Relaxed structures: CsAsF6

In CsAsF6, a fraction x of the As atoms was replaced by Bi. Every composition used one cell of 24 atoms with 3 of these sites, and the atoms and the lattice relaxed.

CsAsF6 (R-3), relaxed in r2SCAN (VASP):
{"group": "R-3", "cell": {"a": 7.658, "c": 7.877}, "sites": [["As", "3a", 0, 0, 0], ["Cs", "3b", 0, 0, 0.5], ["F", "18f", 0.049, 0.8438, 0.1289]]}

Cs3BiAs2F18 (P-3), relaxed in LDA (GPAW):
{"group": "P-3", "cell": {"a": 7.519, "c": 7.683}, "sites": [["As", "2d", "1/3", "2/3", 0.6873], ["Bi", "1a", 0, 0, 0], ["Cs", "1b", 0, 0, 0.5], ["Cs", "2d", "1/3", "2/3", 0.1908], ["F", "6g", 0.0563, 0.8224, 0.155], ["F", "6g", 0.1259, 0.6234, 0.8199], ["F", "6g", 0.1699, 0.4588, 0.5542]]}

Cs3Bi2AsF18 (P-3), relaxed in LDA (GPAW):
{"group": "P-3", "cell": {"a": 7.588, "c": 7.759}, "sites": [["As", "1a", 0, 0, 0], ["Bi", "2d", "1/3", "2/3", 0.6515], ["Cs", "1b", 0, 0, 0.5], ["Cs", "2d", "1/3", "2/3", 0.1489], ["F", "6g", 0.0418, 0.8364, 0.1315], ["F", "6g", 0.1021, 0.6149, 0.8048], ["F", "6g", 0.1504, 0.4367, 0.4984]]}

CsBiF6 (R-3), relaxed in r2SCAN (VASP):
{"group": "R-3", "cell": {"a": 7.928, "c": 8.127}, "sites": [["Bi", "3a", 0, 0, 0], ["Cs", "3b", 0, 0, 0.5], ["F", "18f", 0.0476, 0.8234, 0.1472]]}
